Relaxed structures: Ir4Co

Films of Ir4Co were cut with (0001) or (10-11) faces. Each has the bulk's composition, and bare surfaces. Indices refer to the conventional cell of the ordered crystal (R-3m). On the cubic axes of the simpler crystal in which Co and Ir aren't told apart, (0001) is of the type {111} and (10-11) is of the type {733}. The in-plane lattice was held at the bulk's, and all atoms relaxed.

Ir4Co (R-3m), spin-polarized, relaxed in PBEsol:
{"group": "R-3m", "cell": {"a": 2.683, "c": 32.33}, "sites": [["Co", "3a", 0, 0, 0], ["Ir", "6c", 0, 0, 0.201], ["Ir", "6c", 0, 0, 0.3966]]}

The (0001) surface of Ir4Co (R-3m), 10.8 Å film, spin-polarized, relaxed in PBEsol:
5
Lattice="2.6833 0 0 -1.3416 2.3238 0 0 0 21.5695" pbc="T T F"
Ir 0 0 6.556
Ir 0 1.549 8.746
Co 1.342 0.775 10.785
Ir 0 0 12.823
Ir 0 1.549 15.014

The (0001) surface of Ir4Co (R-3m), 10.8 Å film, spin-polarized, relaxed in r2SCAN:
5
Lattice="2.6962 0 0 -1.3481 2.335 0 0 0 21.5695" pbc="T T F"
Ir 0 0 6.529
Ir 0 1.557 8.727
Co 1.348 0.778 10.785
Ir 0 0 12.843
Ir 0 1.557 15.041

The (10-11) surface of Ir4Co (R-3m), 9.3 Å film, spin-polarized, relaxed in PBEsol:
20
Lattice="10.8874 -0.0016 0 -0.3303 2.6629 0 0 0 21.7887" pbc="T T F"
Ir 2.033 0.252 6.714
Ir 6.327 2.137 7.076
Co -0.018 1.35 7.65
Ir 4.416 0.548 7.795
Ir 8.688 2.429 8.259
Ir 2.151 1.619 8.92
Ir 6.745 0.836 9.296
Co 0.328 0.041 9.798
Ir 4.448 1.904 10.204
Ir 9.07 1.125 10.593
Ir 2.477 0.307 11.195
Ir 6.769 2.191 11.585
Co 0.332 1.393 11.99
Ir 4.802 0.596 12.493
Ir 9.066 2.476 12.869
Ir 2.528 1.666 13.53
Ir 7.131 0.884 13.994
Co 0.678 0.084 14.138
Ir 4.89 1.958 14.713
Ir 9.514 1.18 15.075

The (10-11) surface of Ir4Co (R-3m), 9.3 Å film, spin-polarized, relaxed in r2SCAN (doubtful):
20
Lattice="10.9595 0.0008 0 -0.3318 2.6757 0 0 0 21.7887" pbc="T T F"
Ir 2.063 0.256 6.702
Ir 6.333 2.144 7.056
Co -0.027 1.355 7.643
Ir 4.428 0.549 7.784
Ir 8.724 2.44 8.232
Ir 2.169 1.627 8.927
Ir 6.767 0.839 9.27
Co 0.332 0.041 9.799
Ir 4.486 1.915 10.226
Ir 9.117 1.131 10.575
Ir 2.507 0.311 11.214
Ir 6.806 2.203 11.562
Co 0.332 1.4 11.99
Ir 4.857 0.602 12.518
Ir 9.123 2.49 12.862
Ir 2.568 1.677 13.557
Ir 7.196 0.892 14.004
Co 0.691 0.086 14.145
Ir 4.959 1.973 14.732
Ir 9.561 1.186 15.086
